Relaxed structures: BiCuSeO

In BiCuSeO, one Se atom in 8 was replaced by As, Br or Sb. All runs used one cell of 32 atoms, in which the atoms and the lattice relaxed.

As substituting for Se in BiCuSeO (P4/nmm), 1 in 8, relaxed in PBEsol (VASP):
{"group": "I4mm", "cell": {"a": 7.789, "c": 17.879}, "sites": [["As", "2a", 0, 0, 0.338], ["Bi", "2a", 0, 0, 0.0679], ["Bi", "2a", 0, 0, 0.5714], ["Bi", "4b", 0, 0.5, 0.0699], ["Bi", "8c", 0.2472, 0.2472, 0.4283], ["Cu", "8d", 0, 0.2415, 0.252], ["Cu", "8d", 0, 0.2481, 0.7499], ["O", "8d", 0, 0.2506, 0.5002], ["O", "8d", 0, 0.2511, 0.9998], ["Se", "2a", 0, 0, 0.837], ["Se", "4b", 0, 0.5, 0.3339], ["Se", "8c", 0.2494, 0.2494, 0.6643]]}

Br substituting for Se in BiCuSeO (P4/nmm), 1 in 8, relaxed in PBEsol (VASP):
{"group": "I4mm", "cell": {"a": 7.911, "c": 17.833}, "sites": [["Bi", "2a", 0, 0, 0.0721], ["Bi", "2a", 0, 0, 0.5718], ["Bi", "4b", 0, 0.5, 0.0685], ["Bi", "8c", 0.249, 0.249, 0.9319], ["Br", "2a", 0, 0, 0.3318], ["Cu", "8d", 0, 0.2321, 0.7514], ["Cu", "8d", 0, 0.3272, 0.2355], ["O", "8d", 0, 0.2476, 0.0021], ["O", "8d", 0, 0.2487, 0.5011], ["Se", "2a", 0, 0, 0.8425], ["Se", "4b", 0, 0.5, 0.3455], ["Se", "8c", 0.25, 0.25, 0.6664]]}

Sb substituting for Se in BiCuSeO (P4/nmm), 1 in 8, relaxed in PBEsol (VASP):
{"group": "I4mm", "cell": {"a": 7.803, "c": 18.129}, "sites": [["Bi", "2a", 0, 0, 0.0706], ["Bi", "2a", 0, 0, 0.5712], ["Bi", "4b", 0, 0.5, 0.0706], ["Bi", "8c", 0.2494, 0.2494, 0.4314], ["Cu", "8d", 0, 0.2473, 0.7509], ["Cu", "8d", 0, 0.2549, 0.2453], ["O", "8d", 0, 0.2501, 0.0026], ["O", "8d", 0, 0.2526, 0.5007], ["Sb", "2a", 0, 0, 0.3361], ["Se", "2a", 0, 0, 0.8373], ["Se", "4b", 0, 0.5, 0.3336], ["Se", "8c", 0.2453, 0.2453, 0.6633]]}
